Relaxed structures: BiFeO3

In BiFeO3, one Fe atom in 8 was replaced by As or Te. All runs used one cell of 40 atoms, in which the atoms and the lattice relaxed.

BiFeO3 (R3c), spin-polarized, relaxed in HSEsol:
{"group": "R3c", "cell": {"a": 5.527, "c": 13.748}, "sites": [["Bi", "6a", 0, 0, 0.0002], ["Fe", "6a", 0, 0, 0.221], ["O", "18b", 0.1116, 0.3521, 0.2849]]}

As substituting for Fe in BiFeO3 (R3c), 1 in 8, spin-polarized, relaxed in r2SCAN:
{"group": "R3", "cell": {"a": 11.198, "c": 14.23}, "sites": [["As", "3a", 0, 0, 0.7647], ["Bi", "3a", 0, 0, 0.4972], ["Bi", "3a", 0, 0, 0.99], ["Bi", "9b", 0.0012, 0.5005, 0.9961], ["Bi", "9b", 0.1653, 0.3411, 0.8339], ["Fe", "3a", 0, 0, 0.2806], ["Fe", "9b", 0.0049, 0.5041, 0.2793], ["Fe", "9b", 0.1648, 0.8294, 0.1114], ["O", "9b", 0.0475, 0.883, 0.7068], ["O", "9b", 0.0493, 0.3727, 0.7217], ["O", "9b", 0.0499, 0.1733, 0.2149], ["O", "9b", 0.0568, 0.6772, 0.2146], ["O", "9b", 0.1143, 0.6776, 0.7165], ["O", "9b", 0.1242, 0.4462, 0.2175], ["O", "9b", 0.1578, 0.1077, 0.3804], ["O", "9b", 0.1699, 0.0384, 0.8939]]}

As substituting for Fe in BiFeO3 (R3c), 1 in 8, spin-polarized, relaxed in PBEsol:
{"group": "R3", "cell": {"a": 11.128, "c": 13.87}, "sites": [["As", "3a", 0, 0, 0.7733], ["Bi", "3a", 0, 0, 0.0011], ["Bi", "3a", 0, 0, 0.5018], ["Bi", "9b", 0.0026, 0.5005, 0.0005], ["Bi", "9b", 0.1687, 0.3402, 0.8367], ["Fe", "3a", 0, 0, 0.2791], ["Fe", "9b", 0.0017, 0.5013, 0.2776], ["Fe", "9b", 0.167, 0.8319, 0.1106], ["O", "9b", 0.0474, 0.879, 0.7105], ["O", "9b", 0.0495, 0.174, 0.2135], ["O", "9b", 0.0504, 0.3739, 0.7169], ["O", "9b", 0.0527, 0.6764, 0.2144], ["O", "9b", 0.1211, 0.6772, 0.7155], ["O", "9b", 0.125, 0.4489, 0.2153], ["O", "9b", 0.1581, 0.1129, 0.3799], ["O", "9b", 0.1644, 0.0407, 0.8879]]}

As substituting for Fe in BiFeO3 (R3c), 1 in 8, spin-polarized, relaxed in r2SCAN+rVV10:
{"group": "R3", "cell": {"a": 11.156, "c": 14.057}, "sites": [["As", "3a", 0, 0, 0.7666], ["Bi", "3a", 0, 0, 0.4989], ["Bi", "3a", 0, 0, 0.9932], ["Bi", "9b", 0.0017, 0.502, 0.9984], ["Bi", "9b", 0.1673, 0.3415, 0.8364], ["Fe", "3a", 0, 0, 0.2796], ["Fe", "9b", 0.0043, 0.5027, 0.2795], ["Fe", "9b", 0.166, 0.8311, 0.1112], ["O", "9b", 0.0451, 0.8806, 0.7072], ["O", "9b", 0.0487, 0.3699, 0.7213], ["O", "9b", 0.0513, 0.1739, 0.2131], ["O", "9b", 0.0561, 0.6758, 0.2133], ["O", "9b", 0.1153, 0.6769, 0.7149], ["O", "9b", 0.1257, 0.4467, 0.2175], ["O", "9b", 0.1584, 0.1066, 0.3789], ["O", "9b", 0.1689, 0.0354, 0.8933]]}

As substituting for Fe in BiFeO3 (R3c), 1 in 8, spin-polarized, relaxed in HSEsol:
{"group": "R3", "cell": {"a": 11.093, "c": 14.094}, "sites": [["As", "3a", 0, 0, 0.7656], ["Bi", "3a", 0, 0, 0.4965], ["Bi", "3a", 0, 0, 0.9891], ["Bi", "9b", 0.0009, 0.5019, 0.9958], ["Bi", "9b", 0.1655, 0.3413, 0.8338], ["Fe", "3a", 0, 0, 0.2806], ["Fe", "9b", 0.0048, 0.503, 0.2801], ["Fe", "9b", 0.1651, 0.83, 0.1118], ["O", "9b", 0.0488, 0.8838, 0.7071], ["O", "9b", 0.05, 0.3722, 0.7221], ["O", "9b", 0.0521, 0.174, 0.2144], ["O", "9b", 0.0581, 0.6766, 0.2144], ["O", "9b", 0.1132, 0.6776, 0.7161], ["O", "9b", 0.124, 0.4447, 0.2177], ["O", "9b", 0.1577, 0.1057, 0.3801], ["O", "9b", 0.1696, 0.037, 0.8939]]}

As substituting for Fe in BiFeO3 (R3c), 1 in 8, spin-polarized, relaxed in HSE06:
{"group": "R3", "cell": {"a": 11.201, "c": 14.374}, "sites": [["As", "3a", 0, 0, 0.763], ["Bi", "3a", 0, 0, 0.4945], ["Bi", "3a", 0, 0, 0.9852], ["Bi", "9b", 0.0003, 0.4993, 0.9932], ["Bi", "9b", 0.163, 0.3409, 0.8308], ["Fe", "3a", 0, 0, 0.2817], ["Fe", "9b", 0.0054, 0.5051, 0.2795], ["Fe", "9b", 0.1636, 0.8277, 0.112], ["O", "9b", 0.0493, 0.173, 0.2169], ["O", "9b", 0.0506, 0.376, 0.7226], ["O", "9b", 0.0517, 0.8868, 0.7064], ["O", "9b", 0.0586, 0.6788, 0.216], ["O", "9b", 0.1127, 0.6787, 0.7184], ["O", "9b", 0.1221, 0.4442, 0.2177], ["O", "9b", 0.157, 0.1077, 0.3822], ["O", "9b", 0.171, 0.0419, 0.8941]]}

Te substituting for Fe in BiFeO3 (R3c), 1 in 8, spin-polarized, relaxed in r2SCAN:
{"group": "R3", "cell": {"a": 11.361, "c": 13.833}, "sites": [["Bi", "3a", 0, 0, 0.5025], ["Bi", "3a", 0, 0, 0.9865], ["Bi", "9b", 0.018, 0.5205, 0.4999], ["Bi", "9b", 0.166, 0.828, 0.3358], ["Fe", "3a", 0, 0, 0.7216], ["Fe", "9b", 0.0009, 0.4924, 0.2239], ["Fe", "9b", 0.0012, 0.4984, 0.7223], ["O", "9b", 0.0084, 0.7181, 0.4519], ["O", "9b", 0.0121, 0.2853, 0.9524], ["O", "9b", 0.0124, 0.2219, 0.4495], ["O", "9b", 0.0357, 0.1497, 0.1193], ["O", "9b", 0.0502, 0.892, 0.6182], ["O", "9b", 0.1274, 0.6669, 0.6192], ["O", "9b", 0.1735, 0.0619, 0.7868], ["O", "9b", 0.1818, 0.7175, 0.9476], ["Te", "3a", 0, 0, 0.2157]]}

Te substituting for Fe in BiFeO3 (R3c), 1 in 8, spin-polarized, relaxed in PBEsol:
{"group": "R3", "cell": {"a": 11.277, "c": 13.662}, "sites": [["Bi", "3a", 0, 0, 0.4997], ["Bi", "3a", 0, 0, 0.9832], ["Bi", "9b", 0.0165, 0.5176, 0.4956], ["Bi", "9b", 0.168, 0.8285, 0.333], ["Fe", "3a", 0, 0, 0.7226], ["Fe", "9b", 0.0005, 0.4941, 0.2252], ["Fe", "9b", 0.0014, 0.4986, 0.7225], ["O", "9b", 0.0024, 0.7947, 0.954], ["O", "9b", 0.0079, 0.7172, 0.4528], ["O", "9b", 0.0097, 0.2172, 0.4503], ["O", "9b", 0.0121, 0.29, 0.9523], ["O", "9b", 0.0311, 0.1514, 0.1176], ["O", "9b", 0.0476, 0.8888, 0.6203], ["O", "9b", 0.1732, 0.0586, 0.789], ["O", "9b", 0.182, 0.7144, 0.9485], ["Te", "3a", 0, 0, 0.2175]]}

Te substituting for Fe in BiFeO3 (R3c), 1 in 8, spin-polarized, relaxed in r2SCAN+rVV10:
{"group": "R3", "cell": {"a": 11.32, "c": 13.648}, "sites": [["Bi", "3a", 0, 0, 0.4994], ["Bi", "3a", 0, 0, 0.9854], ["Bi", "9b", 0.0171, 0.5188, 0.4972], ["Bi", "9b", 0.1682, 0.829, 0.3326], ["Fe", "3a", 0, 0, 0.7215], ["Fe", "9b", 0.0007, 0.4941, 0.2237], ["Fe", "9b", 0.0019, 0.4998, 0.7228], ["O", "9b", 0.0012, 0.7949, 0.9542], ["O", "9b", 0.0097, 0.7184, 0.4529], ["O", "9b", 0.0112, 0.2864, 0.9527], ["O", "9b", 0.0114, 0.2197, 0.4494], ["O", "9b", 0.0339, 0.1497, 0.1211], ["O", "9b", 0.0488, 0.8907, 0.6188], ["O", "9b", 0.1739, 0.0612, 0.7875], ["O", "9b", 0.1801, 0.7162, 0.9473], ["Te", "3a", 0, 0, 0.2191]]}
